Monoclinic Ag4Cu3Ni2 from first principles

Ag4Cu3Ni2 was built from Ag4Cu5 (C2/m) by replacing 40% of the Cu by Ni in an ordered pattern.

The geometry is from r2SCAN (VASP, 500 eV cutoff) under symmetry constraints. Values from PBEsol (VASP) and the machine-learned potential PET-OMat-S follow a separate relaxation.

Computing times, on virtual CPUs of a shared AMD EPYC server
Method | k-points | One run
r2SCAN (VASP) | 13×13×4 | not given
PBEsol (VASP) | 13×13×4 | not given
PET-OMat-S | n/a | under 1 s on 1 CPU
PBEsol+DMFT (w2dynamics) | 12×12×12 | 22 min on 16 CPUs
One run is the wall time to compute the 9-atom cell from scratch, at fixed geometry with those k-points, plus any analysis of its bands, orbitals and charges, which differs between methods. DMFT's k-points and times are for primitive cells, which can have fewer atoms, and one run covers its bands and all the iterations of its loop.

The properties listed below are for a state with no moment on Ni. The density of states is a broadened average over interpolated bands, and can be 20% or more from the value at the Fermi level itself.

The crystal is monoclinic, C2/m (No. 12), with a = 9.519 Å, b = 2.823 Å, c = 9.896 Å, β = 110.8°. Its sites are Cu 2a (0, 0, 0), 4i (0.339, 0, 0.089); Ni 4i (0.685, 0, 0.183); Ag 4i (0.020, 0, 0.303), 4i (0.335, 0, 0.425).

Method | Formation energy (eV/atom) | Volume per atom (Å³) | Bulk modulus (GPa) | Density of states within 0.4 eV of E_F (states/eV per atom)
r2SCAN | 0.127 | 13.81 | n/a | 0.56
PBEsol | 0.103 | 13.46 | n/a | 0.59
PET-OMat-S | 0.100 | 14.17 | 119 | n/a

It has no band gap in r2SCAN. Dynamical mean-field theory (PBEsol+DMFT in w2dynamics; U = 8.5 eV and J = 0.93 eV on Ni d) describes the paramagnet at 600 K. Such results depend on U and J. The paramagnet is a Fermi liquid. It has a mass enhancement of 1.7 and no large unscreened d moment.

At 0 K, PET-OMat-S finds no imaginary vibration in a supercell of 36 atoms. In r2SCAN it is unstable against its elements.